Relaxed structures: Fe2CoPt3

Hydrostatic pressure was applied to Fe2CoPt3. The atoms and the lattice relaxed at each pressure.

Fe2CoPt3 (Cmmm), spin-polarized, relaxed in PBEsol (VASP):
{"group": "Cmmm", "cell": {"a": 3.781, "b": 11.361, "c": 7.411}, "sites": [["Co", "4j", 0, 0.3317, 0.5], ["Fe", "2a", 0, 0, 0], ["Fe", "2d", 0, 0, 0.5], ["Fe", "4i", 0, 0.3341, 0], ["Pt", "4l", 0, 0.5, 0.2519], ["Pt", "8n", 0, 0.167, 0.2522]]}

Fe2CoPt3 (Cmmm), at 5 GPa, spin-polarized, relaxed in r2SCAN (VASP):
{"group": "Cmmm", "cell": {"a": 3.805, "b": 11.457, "c": 7.406}, "sites": [["Co", "4j", 0, 0.3313, 0.5], ["Fe", "2a", 0, 0, 0], ["Fe", "2d", 0, 0, 0.5], ["Fe", "4i", 0, 0.3337, 0], ["Pt", "4l", 0, 0.5, 0.2518], ["Pt", "8n", 0, 0.1668, 0.2519]]}

Fe2CoPt3 (Cmmm), at 5 GPa, spin-polarized, relaxed in PBEsol (VASP):
{"group": "Cmmm", "cell": {"a": 3.759, "b": 11.287, "c": 7.355}, "sites": [["Co", "4j", 0, 0.332, 0.5], ["Fe", "2a", 0, 0, 0], ["Fe", "2d", 0, 0, 0.5], ["Fe", "4i", 0, 0.334, 0], ["Pt", "4l", 0, 0.5, 0.2518], ["Pt", "8n", 0, 0.167, 0.2522]]}

Fe2CoPt3 (Cmmm), at 10 GPa, spin-polarized, relaxed in r2SCAN (VASP):
{"group": "Cmmm", "cell": {"a": 3.782, "b": 11.377, "c": 7.36}, "sites": [["Co", "4j", 0, 0.3314, 0.5], ["Fe", "2a", 0, 0, 0], ["Fe", "2d", 0, 0, 0.5], ["Fe", "4i", 0, 0.3337, 0], ["Pt", "4l", 0, 0.5, 0.2518], ["Pt", "8n", 0, 0.1668, 0.252]]}

Fe2CoPt3 (Cmmm), at 10 GPa, spin-polarized, relaxed in PBEsol (VASP):
{"group": "Cmmm", "cell": {"a": 3.739, "b": 11.219, "c": 7.305}, "sites": [["Co", "4j", 0, 0.3322, 0.5], ["Fe", "2a", 0, 0, 0], ["Fe", "2d", 0, 0, 0.5], ["Fe", "4i", 0, 0.3339, 0], ["Pt", "4l", 0, 0.5, 0.2516], ["Pt", "8n", 0, 0.167, 0.2521]]}

Fe2CoPt3 (Cmmm), at 20 GPa, spin-polarized, relaxed in r2SCAN (VASP):
{"group": "Cmmm", "cell": {"a": 3.742, "b": 11.241, "c": 7.275}, "sites": [["Co", "4j", 0, 0.3316, 0.5], ["Fe", "2a", 0, 0, 0], ["Fe", "2d", 0, 0, 0.5], ["Fe", "4i", 0, 0.3336, 0], ["Pt", "4l", 0, 0.5, 0.2518], ["Pt", "8n", 0, 0.1669, 0.2521]]}

Fe2CoPt3 (Cmmm), at 20 GPa, spin-polarized, relaxed in PBEsol (VASP):
{"group": "Cmmm", "cell": {"a": 3.704, "b": 11.1, "c": 7.216}, "sites": [["Co", "4j", 0, 0.3326, 0.5], ["Fe", "2a", 0, 0, 0], ["Fe", "2d", 0, 0, 0.5], ["Fe", "4i", 0, 0.3338, 0], ["Pt", "4l", 0, 0.5, 0.2514], ["Pt", "8n", 0, 0.167, 0.2519]]}
